Relaxed structures: Sc2InN3

Hydrostatic pressure was applied to Sc2InN3. The atoms and the lattice relaxed at each pressure.

Sc2InN3 (Immm), relaxed in BEEF-vdW (VASP):
{"group": "Immm", "cell": {"a": 3.258, "b": 4.594, "c": 9.708}, "sites": [["In", "2a", 0, 0, 0], ["N", "2d", 0, 0.5, 0], ["N", "4j", 0, 0.5, 0.3236], ["Sc", "4i", 0, 0, 0.3327]]}

Sc2InN3 (Immm), relaxed in HSE06 (VASP):
{"group": "Immm", "cell": {"a": 3.226, "b": 4.553, "c": 9.61}, "sites": [["In", "2a", 0, 0, 0], ["N", "2d", 0, 0.5, 0], ["N", "4j", 0, 0.5, 0.3255], ["Sc", "4i", 0, 0, 0.3329]]}

Sc2InN3 (Immm), relaxed in LDA (SIESTA):
{"group": "Immm", "cell": {"a": 3.198, "b": 4.507, "c": 9.511}, "sites": [["In", "2a", 0, 0, 0], ["N", "2d", 0, 0.5, 0], ["N", "4j", 0, 0.5, 0.3233], ["Sc", "4i", 0, 0, 0.3329]]}

Sc2InN3 (Immm), at 5 GPa, relaxed in r2SCAN (VASP):
{"group": "Immm", "cell": {"a": 3.213, "b": 4.531, "c": 9.567}, "sites": [["In", "2a", 0, 0, 0], ["N", "2d", 0, 0.5, 0], ["N", "4j", 0, 0.5, 0.3254], ["Sc", "4i", 0, 0, 0.333]]}

Sc2InN3 (Immm), at 5 GPa, relaxed in PBEsol (VASP):
{"group": "Immm", "cell": {"a": 3.195, "b": 4.503, "c": 9.502}, "sites": [["In", "2a", 0, 0, 0], ["N", "2d", 0, 0.5, 0], ["N", "4j", 0, 0.5, 0.3242], ["Sc", "4i", 0, 0, 0.333]]}

Sc2InN3 (Immm), at 5 GPa, relaxed in BEEF-vdW (VASP):
{"group": "Immm", "cell": {"a": 3.23, "b": 4.554, "c": 9.621}, "sites": [["In", "2a", 0, 0, 0], ["N", "2d", 0, 0.5, 0], ["N", "4j", 0, 0.5, 0.3238], ["Sc", "4i", 0, 0, 0.3329]]}

Sc2InN3 (Immm), at 5 GPa, relaxed in HSE06 (VASP):
{"group": "Immm", "cell": {"a": 3.202, "b": 4.518, "c": 9.536}, "sites": [["In", "2a", 0, 0, 0], ["N", "2d", 0, 0.5, 0], ["N", "4j", 0, 0.5, 0.3255], ["Sc", "4i", 0, 0, 0.333]]}

Sc2InN3 (Immm), at 5 GPa, relaxed in LDA (SIESTA):
{"group": "Immm", "cell": {"a": 3.174, "b": 4.473, "c": 9.438}, "sites": [["In", "2a", 0, 0, 0], ["N", "2d", 0, 0.5, 0], ["N", "4j", 0, 0.5, 0.3234], ["Sc", "4i", 0, 0, 0.333]]}

Sc2InN3 (Immm), at 10 GPa, relaxed in r2SCAN (VASP):
{"group": "Immm", "cell": {"a": 3.191, "b": 4.499, "c": 9.497}, "sites": [["In", "2a", 0, 0, 0], ["N", "2d", 0, 0.5, 0], ["N", "4j", 0, 0.5, 0.3254], ["Sc", "4i", 0, 0, 0.3331]]}

Sc2InN3 (Immm), at 10 GPa, relaxed in PBEsol (VASP):
{"group": "Immm", "cell": {"a": 3.173, "b": 4.47, "c": 9.433}, "sites": [["In", "2a", 0, 0, 0], ["N", "2d", 0, 0.5, 0], ["N", "4j", 0, 0.5, 0.3242], ["Sc", "4i", 0, 0, 0.3331]]}

Sc2InN3 (Immm), at 10 GPa, relaxed in BEEF-vdW (VASP):
{"group": "Immm", "cell": {"a": 3.206, "b": 4.518, "c": 9.544}, "sites": [["In", "2a", 0, 0, 0], ["N", "2d", 0, 0.5, 0], ["N", "4j", 0, 0.5, 0.3239], ["Sc", "4i", 0, 0, 0.333]]}

Sc2InN3 (Immm), at 10 GPa, relaxed in HSE06 (VASP):
{"group": "Immm", "cell": {"a": 3.181, "b": 4.486, "c": 9.468}, "sites": [["In", "2a", 0, 0, 0], ["N", "2d", 0, 0.5, 0], ["N", "4j", 0, 0.5, 0.3255], ["Sc", "4i", 0, 0, 0.3331]]}

Sc2InN3 (Immm), at 10 GPa, relaxed in LDA (SIESTA):
{"group": "Immm", "cell": {"a": 3.154, "b": 4.441, "c": 9.373}, "sites": [["In", "2a", 0, 0, 0], ["N", "2d", 0, 0.5, 0], ["N", "4j", 0, 0.5, 0.3233], ["Sc", "4i", 0, 0, 0.3331]]}

Sc2InN3 (Immm), at 15 GPa, relaxed in r2SCAN (VASP):
{"group": "Immm", "cell": {"a": 3.171, "b": 4.469, "c": 9.434}, "sites": [["In", "2a", 0, 0, 0], ["N", "2d", 0, 0.5, 0], ["N", "4j", 0, 0.5, 0.3254], ["Sc", "4i", 0, 0, 0.3331]]}

Sc2InN3 (Immm), at 15 GPa, relaxed in PBEsol (VASP):
{"group": "Immm", "cell": {"a": 3.153, "b": 4.44, "c": 9.369}, "sites": [["In", "2a", 0, 0, 0], ["N", "2d", 0, 0.5, 0], ["N", "4j", 0, 0.5, 0.3242], ["Sc", "4i", 0, 0, 0.3332]]}

Sc2InN3 (Immm), at 15 GPa, relaxed in BEEF-vdW (VASP):
{"group": "Immm", "cell": {"a": 3.183, "b": 4.485, "c": 9.475}, "sites": [["In", "2a", 0, 0, 0], ["N", "2d", 0, 0.5, 0], ["N", "4j", 0, 0.5, 0.324], ["Sc", "4i", 0, 0, 0.3331]]}

Sc2InN3 (Immm), at 15 GPa, relaxed in HSE06 (VASP):
{"group": "Immm", "cell": {"a": 3.161, "b": 4.456, "c": 9.406}, "sites": [["In", "2a", 0, 0, 0], ["N", "2d", 0, 0.5, 0], ["N", "4j", 0, 0.5, 0.3254], ["Sc", "4i", 0, 0, 0.3332]]}

Sc2InN3 (Immm), at 15 GPa, relaxed in LDA (SIESTA):
{"group": "Immm", "cell": {"a": 3.135, "b": 4.413, "c": 9.313}, "sites": [["In", "2a", 0, 0, 0], ["N", "2d", 0, 0.5, 0], ["N", "4j", 0, 0.5, 0.3233], ["Sc", "4i", 0, 0, 0.3332]]}
